Relaxed structures: Ge3Si5

The amount of Ga in Ge3Si5 was varied, by putting it in place of one Si atom (site 2 of 3) in cells of 64, 32 and 16 atoms. In each cell the atoms and the lattice relaxed.

Ge3Si5 (Cmm2), relaxed in PBE (GPAW):
{"group": "Cmm2", "cell": {"a": 7.88, "b": 7.89, "c": 5.576}, "sites": [["Ge", "2a", 0, 0, 0.4937], ["Ge", "4d", 0.2469, 0.5, 0.7532], ["Si", "2b", 0, 0.5, 0.4936], ["Si", "4c", 0.25, 0.25, 0.0062], ["Si", "4e", 0, 0.2532, 0.247]]}

Ge3Si5 (Cmm2), relaxed in PBEsol (Quantum ESPRESSO):
{"group": "Cmm2", "cell": {"a": 7.791, "b": 7.798, "c": 5.51}, "sites": [["Ge", "2a", 0, 0, 0.4943], ["Ge", "4d", 0.247, 0.5, 0.753], ["Si", "2b", 0, 0.5, 0.4946], ["Si", "4c", 0.25, 0.25, 0.0052], ["Si", "4e", 0, 0.2527, 0.2474]]}

Ge3Si5 (Cmm2), relaxed in r2SCAN+rVV10 (VASP):
{"group": "Cmm2", "cell": {"a": 7.783, "b": 7.792, "c": 5.505}, "sites": [["Ge", "2a", 0, 0, 0.4946], ["Ge", "4d", 0.2467, 0.5, 0.7531], ["Si", "2b", 0, 0.5, 0.4943], ["Si", "4c", 0.25, 0.25, 0.005], ["Si", "4e", 0, 0.2524, 0.2474]]}

Ge3Si5 (Cmm2), relaxed in LDA (CP2K):
{"group": "Cmm2", "cell": {"a": 7.717, "b": 7.723, "c": 5.457}, "sites": [["Ge", "2a", 0, 0, 0.4951], ["Ge", "4d", 0.2476, 0.5, 0.7525], ["Si", "2b", 0, 0.5, 0.4954], ["Si", "4c", 0.25, 0.25, 0.0045], ["Si", "4e", 0, 0.2524, 0.2477]]}

Ga substituting for Si (site 2 of 3) in Ge3Si5 (Cmm2), 2.5% Ga, relaxed in PBE (GPAW):
{"group": "Imm2", "cell": {"a": 15.755, "b": 15.804, "c": 11.175}, "sites": [["Ga", "2b", 0, 0.5, 0.7559], ["Ge", "4c", 0.1231, 0.5, 0.1228], ["Ge", "4c", 0.1235, 0, 0.1235], ["Ge", "4c", 0.1235, 0.5, 0.6202], ["Ge", "4c", 0.1235, 0, 0.6229], ["Ge", "4c", 0.2491, 0.5, 0.7521], ["Ge", "4c", 0.2499, 0.5, 0.253], ["Ge", "4d", 0, 0.2494, 0.7542], ["Ge", "4d", 0, 0.2499, 0.253], ["Ge", "8e", 0.1259, 0.2508, 0.6228], ["Ge", "8e", 0.1274, 0.2493, 0.1248], ["Si", "2a", 0, 0, 0.2537], ["Si", "2a", 0, 0, 0.7534], ["Si", "2b", 0, 0.5, 0.2533], ["Si", "4d", 0, 0.1229, 0.8761], ["Si", "4d", 0, 0.1235, 0.3767], ["Si", "4d", 0, 0.3739, 0.8793], ["Si", "4d", 0, 0.3766, 0.3761], ["Si", "8e", 0.1245, 0.3737, 0.9986], ["Si", "8e", 0.125, 0.1249, 0.9971], ["Si", "8e", 0.1253, 0.1253, 0.497], ["Si", "8e", 0.1259, 0.3754, 0.4953], ["Si", "8e", 0.2488, 0.251, 0.7533], ["Si", "8e", 0.2491, 0.374, 0.8769], ["Si", "8e", 0.2494, 0.1273, 0.8751]]}

Ga substituting for Si (site 2 of 3) in Ge3Si5 (Cmm2), 2.5% Ga, relaxed in LDA (CP2K):
{"group": "Imm2", "cell": {"a": 15.431, "b": 15.462, "c": 10.928}, "sites": [["Ga", "2a", 0, 0, 0.7548], ["Ge", "4c", 0.1235, 0, 0.6217], ["Ge", "4c", 0.1235, 0, 0.1231], ["Ge", "4c", 0.1238, 0.5, 0.1239], ["Ge", "4c", 0.1239, 0.5, 0.6233], ["Ge", "4c", 0.2493, 0, 0.7513], ["Ge", "4c", 0.2498, 0, 0.2523], ["Ge", "4d", 0, 0.2501, 0.2523], ["Ge", "4d", 0, 0.2504, 0.7534], ["Ge", "8e", 0.1256, 0.2493, 0.6232], ["Ge", "8e", 0.127, 0.2505, 0.125], ["Si", "2a", 0, 0, 0.2524], ["Si", "2b", 0, 0.5, 0.2527], ["Si", "2b", 0, 0.5, 0.7525], ["Si", "4d", 0, 0.1238, 0.376], ["Si", "4d", 0, 0.1255, 0.8778], ["Si", "4d", 0, 0.3761, 0.3763], ["Si", "4d", 0, 0.3765, 0.8758], ["Si", "8e", 0.1244, 0.1261, 0.999], ["Si", "8e", 0.125, 0.375, 0.9979], ["Si", "8e", 0.1253, 0.3747, 0.4978], ["Si", "8e", 0.1258, 0.1244, 0.4966], ["Si", "8e", 0.249, 0.2491, 0.7523], ["Si", "8e", 0.2491, 0.1256, 0.8765], ["Si", "8e", 0.2496, 0.3732, 0.8749]]}

Ga substituting for Si (site 2 of 3) in Ge3Si5 (Cmm2), 5% Ga, relaxed in PBE (GPAW):
{"group": "Fmm2", "cell": {"a": 15.775, "b": 15.811, "c": 11.188}, "sites": [["Ga", "4a", 0, 0, 0.4949], ["Ge", "8c", 0, 0.2493, 0.9961], ["Ge", "8d", 0.1229, 0, 0.1272], ["Ge", "8d", 0.1239, 0, 0.6287], ["Ge", "8d", 0.2499, 0, 0.4985], ["Ge", "16e", 0.1268, 0.2491, 0.6259], ["Si", "4a", 0, 0, 0.9968], ["Si", "8b", 0.25, 0.25, 0.4966], ["Si", "8c", 0, 0.1227, 0.8734], ["Si", "8c", 0, 0.1262, 0.3706], ["Si", "16e", 0.1248, 0.1262, 0.2522], ["Si", "16e", 0.1259, 0.1245, 0.7541], ["Si", "16e", 0.2493, 0.1266, 0.3744]]}

Ga substituting for Si (site 2 of 3) in Ge3Si5 (Cmm2), 5% Ga, relaxed in LDA (CP2K):
{"group": "Fmm2", "cell": {"a": 15.446, "b": 15.47, "c": 10.932}, "sites": [["Ga", "4a", 0, 0, 0.4958], ["Ge", "8c", 0, 0.2495, 0.9967], ["Ge", "8d", 0.1232, 0, 0.1269], ["Ge", "8d", 0.1239, 0, 0.6275], ["Ge", "8d", 0.25, 0, 0.9992], ["Ge", "16e", 0.1264, 0.2493, 0.6256], ["Si", "4a", 0, 0, 0.9976], ["Si", "8b", 0.25, 0.25, 0.4975], ["Si", "8c", 0, 0.1232, 0.8737], ["Si", "8c", 0, 0.1256, 0.3723], ["Si", "16e", 0.1247, 0.126, 0.2516], ["Si", "16e", 0.1258, 0.1245, 0.7528], ["Si", "16e", 0.2494, 0.1262, 0.3747]]}

Ga substituting for Si (site 2 of 3) in Ge3Si5 (Cmm2), 10% Ga, relaxed in PBE (GPAW):
16
Lattice="0 -7.8924 0 -3.9639 3.9462 -5.612 3.9639 3.9462 -5.612" pbc="T T T"
Ge 0 0 -8.464
Si 0 3.946 -8.448
Ge 0 -1.994 -6.99
Ge 0 1.994 -6.99
Si -1.997 -1.979 -5.576
Si 1.997 -1.979 -5.576
Si -1.997 1.979 -5.576
Si 1.997 1.979 -5.576
Si -1.99 -3.946 -4.249
Si 1.99 -3.946 -4.249
Si -2.004 0 -4.218
Si 2.004 0 -4.218
Ga 0 -3.946 -2.879
Ge 0 0 -2.813
Ge 0 -5.884 -1.373
Ge 0 -2.009 -1.373

Ga substituting for Si (site 2 of 3) in Ge3Si5 (Cmm2), 10% Ga, relaxed in PBEsol (Quantum ESPRESSO):
16
Lattice="0 -7.7964 0 -3.9106 3.8982 -5.5367 3.9106 3.8982 -5.5367" pbc="T T T"
Ge 0 0 -8.348
Si 0 3.898 -8.329
Ge 0 -1.968 -6.898
Ge 0 1.968 -6.898
Si -1.97 -1.956 -5.507
Si 1.97 -1.956 -5.507
Si -1.97 1.956 -5.507
Si 1.97 1.956 -5.507
Si -1.955 -3.898 -4.181
Si 1.955 -3.898 -4.181
Si -1.971 0 -4.159
Si 1.971 0 -4.159
Ga 0 -3.898 -2.837
Ge 0 0 -2.769
Ge 0 -5.808 -1.362
Ge 0 -1.989 -1.362

Ga substituting for Si (site 2 of 3) in Ge3Si5 (Cmm2), 10% Ga, relaxed in r2SCAN+rVV10 (VASP):
16
Lattice="0 -7.791 0 -3.9074 3.8955 -5.5311 3.9074 3.8955 -5.5311" pbc="T T T"
Ge 0 0 -8.336
Si 0 3.896 -8.321
Ge 0 -1.968 -6.891
Ge 0 1.968 -6.891
Si -1.968 -1.955 -5.502
Si 1.968 -1.955 -5.502
Si -1.968 1.955 -5.502
Si 1.968 1.955 -5.502
Si -1.954 -3.895 -4.176
Si 1.954 -3.895 -4.176
Si -1.97 0 -4.157
Si 1.97 0 -4.157
Ga 0 -3.896 -2.829
Ge 0 0 -2.77
Ge 0 -5.808 -1.36
Ge 0 -1.983 -1.36

Ga substituting for Si (site 2 of 3) in Ge3Si5 (Cmm2), 10% Ga, relaxed in LDA (CP2K):
16
Lattice="0 -7.7257 0 -3.8744 3.8628 -5.4819 3.8744 3.8628 -5.4819" pbc="T T T"
Ge 0 0 -8.261
Si 0 3.863 -8.243
Ge 0 -1.946 -6.833
Ge 0 1.946 -6.833
Si -1.952 -1.939 -5.456
Si 1.952 -1.939 -5.456
Si -1.952 1.939 -5.456
Si 1.952 1.939 -5.456
Si -1.937 -3.863 -4.136
Si 1.937 -3.863 -4.136
Si -1.952 0 -4.118
Si 1.952 0 -4.118
Ga 0 -3.863 -2.799
Ge 0 0 -2.74
Ge 0 -5.761 -1.352
Ge 0 -1.964 -1.352
